Computed properties of WMo3TeS4Se3 (Pm)

This crystal was derived from WMo3S5Se3 (Pm; itself made from MoS2 by substitution) by replacing 20% of the S by Te in an ordered pattern.

Structure relaxed by r2SCAN+rVV10 in the program VASP. Also run on that structure: G0W0@PBE (VASP) and the hybrid HSE06@PBE (GPAW). Relaxed separately: rev-vdW-DF2 (VASP).

Computing times, on virtual CPUs of a shared Intel Xeon server
Method | k-points | One run
r2SCAN+rVV10 (VASP) | 5×8×2 | not given
rev-vdW-DF2 (VASP) | 5×8×2 | not given
LAK (VASP) | 5×8×2 | not given
HSE06@PBE (GPAW) | 3×5×1 | 2.6 min on 2 CPUs
G0W0@PBE (VASP) | 2×4×1 | not given
One run is the wall time to compute the 12-atom cell from scratch, at fixed geometry with those k-points, plus any analysis of its bands, orbitals and charges, which differs between methods.

The G0W0@PBE gap is rough, as its k-mesh is coarse. Spin-orbit coupling is left out of the properties listed below, though the crystal holds Te and W. The formation energy's elemental references include the S8 molecule.

Monoclinic, Pm (No. 6), with a = 5.640 Å, b = 3.268 Å, c = 13.089 Å, β = 91.5°
Te 1a (0.183, 0, 0.8887)
S 1b (0.318, 1/2, 0.1394), 1b (0.669, 1/2, 0.6248), 1a (0.834, 0, 0.3690), 1b (0.682, 1/2, 0.8605)
Se 1a (0.164, 0, 0.6175), 1b (0.334, 1/2, 0.3837), 1a (0.816, 0, 0.1230)
Mo 1b (0.350, 1/2, 0.7426), 1b (0.661, 1/2, 0.2536), 1a (0.832, 0, 0.7433)
W 1a (0.157, 0, 0.2538)

W has 3 S at 2.40 to 2.41 and 3 Se at 2.54 Å.

Property | Method and value
Band gap (eV) | r2SCAN+rVV10 gives 0.91, G0W0@PBE gives 1.18, rev-vdW-DF2 gives 0.75, HSE06@PBE gives 1.27
Formation energy (eV/atom) | r2SCAN+rVV10 gives −0.811, rev-vdW-DF2 gives −0.774
Volume per atom (Å³) | r2SCAN+rVV10 gives 20.10, rev-vdW-DF2 gives 19.87
Harmonic-mean hole mass (m_e) | r2SCAN+rVV10 gives 0.94, rev-vdW-DF2 gives 1.00

In r2SCAN+rVV10 the gap is indirect.